Monoclinic Sn6S3Se2Te from first principles

Sn6S3Se2Te was modelled from Pb6S3Se2Te (P2/m; itself made from Pb2SSe by substitution) by replacing Pb by Sn.

Method
The geometry is from PBEsol (VASP, 500 eV cutoff) under symmetry constraints. Values from the machine-learned potential PET-OMat-S follow a separate relaxation.

Computing times, on virtual CPUs of a shared server
Method | k-points | One run
PBEsol (VASP) | 5×8×3 | 2.6 min on 12 CPUs
PET-OMat-S | n/a | under 1 s on 1 CPU
One run is the wall time to compute the 12-atom cell from scratch, at fixed geometry with those k-points, plus any analysis of its bands, orbitals and charges, which differs between methods.

A machine-learned potential finds that this structure, once disturbed, distorts and gains at least 22 meV per atom. The formation energy's elemental references include the S8 molecule.

Structure
The crystal is monoclinic (P2/m). Its primitive cell in extended XYZ format, in Å:
12
Lattice="7.2424 0 -0.008 0 4.1852 0 -0.0144 0 10.248" pbc="T T T"
S 3.621 0 -0.004
S 6.032 0 3.406
S 1.196 0 6.834
Se 2.407 2.093 3.494
Se 4.821 2.093 6.746
Te 0 2.093 0
Sn 5.976 0 8.415
Sn 4.756 2.093 1.739
Sn 1.252 0 1.825
Sn -0.007 2.093 5.124
Sn 3.614 0 5.12
Sn 2.471 2.093 8.501

Properties
Formation energy (eV/atom): PBEsol gives −0.388, PET-OMat-S gives −0.374
Volume per atom (Å³): PBEsol gives 25.89, PET-OMat-S gives 27.26
Bulk modulus (GPa): PET-OMat-S gives 49

It has no band gap in PBEsol.

Stability
At 0 K, PET-OMat-S finds it unstable, with imaginary vibration at the zone centre (down to 93i cm⁻¹).